Relaxed structures: FeCoB2

In FeCoB2, every Fe atom was replaced by Mn, Ni or Ru. Each began in the structure of FeCoB2, and the atoms and the lattice relaxed within its symmetry.

FeCoB2 (P21/m), spin-polarized, relaxed in WC (Quantum ESPRESSO):
{"group": "P2_1/m", "cell": {"a": 3.896, "b": 3.032, "c": 5.519, "beta": 110.16}, "sites": [["B", "2e", 0.1394, 0.75, 0.2865], ["B", "2e", 0.3599, 0.25, 0.2128], ["Co", "2e", 0.2929, 0.25, 0.5708], ["Fe", "2e", 0.2088, 0.75, 0.9293]]}

MnCoB2 (P21/m), spin-polarized, not the ground state, relaxed in PBEsol (VASP) (doubtful):
{"group": "P2_1/m", "cell": {"a": 3.952, "b": 2.972, "c": 5.63, "beta": 109.99}, "sites": [["B", "2e", 0.1433, 0.75, 0.2811], ["B", "2e", 0.3581, 0.25, 0.2093], ["Co", "2e", 0.2052, 0.75, 0.9244], ["Mn", "2e", 0.2879, 0.25, 0.568]]}

NiCoB2 (P21/m), relaxed in PBEsol (VASP):
{"group": "P2_1/m", "cell": {"a": 3.881, "b": 2.982, "c": 5.611, "beta": 108.3}, "sites": [["B", "2e", 0.1414, 0.75, 0.2785], ["B", "2e", 0.3551, 0.25, 0.2074], ["Co", "2e", 0.2132, 0.75, 0.9265], ["Ni", "2e", 0.2816, 0.25, 0.569]]}

RuCoB2 (P21/m), relaxed in PBEsol (VASP):
{"group": "P2_1/m", "cell": {"a": 4.066, "b": 3.321, "c": 5.431, "beta": 110.64}, "sites": [["B", "2e", 0.3395, 0.25, 0.1948], ["B", "2e", 0.3534, 0.25, 0.7293], ["Co", "2e", 0.229, 0.75, 0.9265], ["Ru", "2e", 0.2196, 0.75, 0.4215]]}

RuCoB2 (P21/m), relaxed in WC (Quantum ESPRESSO):
{"group": "P2_1/m", "cell": {"a": 4.065, "b": 3.326, "c": 5.448, "beta": 110.74}, "sites": [["B", "2e", 0.1462, 0.75, 0.2705], ["B", "2e", 0.1606, 0.75, 0.8046], ["Co", "2e", 0.2695, 0.25, 0.0734], ["Ru", "2e", 0.2806, 0.25, 0.5793]]}

RuCoB2 (P21/m), relaxed in SCAN (VASP):
{"group": "P2_1/m", "cell": {"a": 4.057, "b": 3.36, "c": 5.39, "beta": 110.79}, "sites": [["B", "2e", 0.1516, 0.75, 0.2722], ["B", "2e", 0.1682, 0.75, 0.8058], ["Co", "2e", 0.2645, 0.25, 0.0745], ["Ru", "2e", 0.2784, 0.25, 0.58]]}

RuCoB2 (P21/m), held on the lattice of FeCoB2, relaxed in PBEsol (VASP):
{"group": "P2_1/m", "cell": {"a": 3.899, "b": 3.034, "c": 5.51, "beta": 110.42}, "sites": [["B", "2e", 0.155, 0.75, 0.8047], ["B", "2e", 0.3772, 0.25, 0.734], ["Co", "2e", 0.2898, 0.25, 0.0659], ["Ru", "2e", 0.2023, 0.75, 0.4176]]}
